Relaxed structures: TiO2

In TiO2, a fraction x of the Ti atoms was replaced by Hf. Every composition used one cell of 12 atoms with 4 of these sites, and the atoms and the lattice relaxed.

HfTi3O8 (Immm), relaxed in PBE (VASP):
{"group": "Immm", "cell": {"a": 6.075, "b": 6.622, "c": 6.672}, "sites": [["Hf", "2d", 0, 0.5, 0], ["O", "4i", 0, 0, 0.1918], ["O", "4j", 0, 0.5, 0.3109], ["O", "8n", 0.2369, 0.199, 0.5], ["Ti", "2c", 0, 0, 0.5], ["Ti", "4e", 0.2496, 0.5, 0.5]]}

Hf3TiO8 (Immm), relaxed in PBE (VASP):
{"group": "Immm", "cell": {"a": 6.329, "b": 6.797, "c": 6.801}, "sites": [["Hf", "2b", 0, 0.5, 0.5], ["Hf", "4f", 0.2498, 0, 0.5], ["O", "4g", 0, 0.2994, 0], ["O", "4h", 0, 0.1966, 0.5], ["O", "8m", 0.2381, 0, 0.1908], ["Ti", "2a", 0, 0, 0]]}
